Relaxed structures: Sn2Si3Ge5

In Sn2Si3Ge5, one Sn atom in 6 (site 2 of 2) was replaced by Al, In or Sb. All runs used one cell of 30 atoms, in which the atoms and the lattice relaxed.

Sn2Si3Ge5 (Cm), relaxed in PBE:
{"group": "Cm", "cell": {"a": 7.157, "b": 4.133, "c": 17.112, "beta": 98.02}, "sites": [["Ge", "2a", 0.0948, 0.5, 0.7845], ["Ge", "2a", 0.1436, 0.5, 0.931], ["Ge", "2a", 0.2456, 0, 0.7369], ["Ge", "2a", 0.407, 0, 0.2209], ["Ge", "2a", 0.4559, 0, 0.3677], ["Si", "2a", 0.1977, 0, 0.5932], ["Si", "2a", 0.304, 0.5, 0.4119], ["Si", "2a", 0.3506, 0.5, 0.5518], ["Sn", "2a", 0.0534, 0, 0.1602], ["Sn", "2a", 0.4973, 0.5, 0.9918]]}

Al substituting for Sn (site 2 of 2) in Sn2Si3Ge5 (Cm), 1 in 6, relaxed in PBE:
30
Lattice="-0.0004 7.0866 0 6.1367 3.543 0.0001 -2.0457 -1.1811 -16.9799" pbc="T T T"
Sn 4.091 2.362 -16.96
Al 4.091 2.362 -14.256
Sn 0 2.362 -14.227
Sn 2.045 5.905 -14.227
Ge 2.156 1.245 -13.253
Ge 4.091 4.596 -13.253
Ge -0.111 4.789 -13.253
Ge 2.044 1.18 -10.772
Ge 0 4.724 -10.772
Ge 4.091 4.725 -10.772
Si -0.001 -0.001 -9.999
Si 2.046 3.542 -10.001
Si 4.091 7.088 -10.001
Si 0.002 0.001 -7.627
Si 2.043 3.544 -7.63
Si 4.091 7.084 -7.63
Si 0 2.364 -6.912
Si 4.09 2.361 -6.916
Si 2.046 5.905 -6.912
Ge 0 2.365 -4.478
Ge 4.089 2.361 -4.481
Ge 2.047 5.904 -4.478
Ge 2.043 1.18 -3.646
Ge 0 4.728 -3.646
Ge 4.094 4.722 -3.646
Ge 2.013 1.162 -1.173
Ge 4.124 4.705 -1.173
Ge 0 4.763 -1.173
Sn 2.045 3.543 -0.104
Sn 4.091 7.086 -0.104

In substituting for Sn (site 2 of 2) in Sn2Si3Ge5 (Cm), 1 in 6, relaxed in PBE:
30
Lattice="-0.0007 7.12 0 6.165 3.5594 -0.0001 -2.055 -1.1864 -17.0705" pbc="T T T"
In 4.11 2.373 -14.42
Sn 0 2.373 -14.319
Sn 2.054 5.934 -14.319
Ge 2.092 1.208 -13.268
Ge 4.109 4.704 -13.269
Ge -0.038 4.767 -13.269
Ge 2.047 1.182 -10.786
Ge 0.007 4.741 -10.787
Ge 4.109 4.756 -10.787
Si -0.005 -0.003 -10.024
Si 2.059 3.557 -10.02
Si 4.109 7.125 -10.02
Si -0.002 -0.001 -7.653
Si 2.056 3.559 -7.648
Si 4.109 7.122 -7.648
Si 0 2.371 -6.943
Si 4.112 2.374 -6.938
Si 2.052 5.934 -6.943
Ge 0 2.369 -4.507
Ge 4.115 2.376 -4.504
Ge 2.051 5.936 -4.507
Ge 2.063 1.191 -3.686
Ge 0 4.738 -3.686
Ge 4.103 4.751 -3.686
Ge 2.052 1.185 -1.208
Ge 4.113 4.745 -1.208
Ge 0.001 4.75 -1.208
Sn 0 0 -0.142
Sn 2.055 3.56 -0.124
Sn 4.11 7.12 -0.124

Sb substituting for Sn (site 2 of 2) in Sn2Si3Ge5 (Cm), 1 in 6, relaxed in PBE:
30
Lattice="0.0024 7.1653 -0.0013 6.2089 3.5847 -0.0025 -2.0645 -1.1919 -16.987" pbc="T T T"
Sn 0.003 2.389 -14.296
Sb 4.14 2.39 -14.269
Sn 2.073 5.973 -14.297
Ge 2.052 1.185 -13.19
Ge 0.024 4.767 -13.193
Ge 4.143 4.802 -13.194
Ge 2.079 1.201 -10.686
Ge -0.007 4.783 -10.688
Ge 4.141 4.768 -10.689
Si 0.006 0.003 -9.968
Si 2.068 3.587 -9.97
Si 4.143 7.163 -9.971
Si 0.003 0.002 -7.597
Si 2.071 3.585 -7.598
Si 4.143 7.166 -7.599
Si 0.003 2.39 -6.921
Si 4.142 2.391 -6.927
Si 2.074 5.973 -6.923
Ge 0.003 2.389 -4.481
Ge 4.142 2.392 -4.486
Ge 2.073 5.973 -4.483
Ge 2.071 1.196 -3.69
Ge 0.004 4.78 -3.688
Ge 4.144 4.779 -3.689
Ge 2.091 1.207 -1.198
Ge 0.003 4.759 -1.196
Ge 4.125 4.789 -1.197
Sn 0.006 0.003 -0.224
Sn 2.073 3.585 -0.162
Sn 4.144 7.168 -0.163
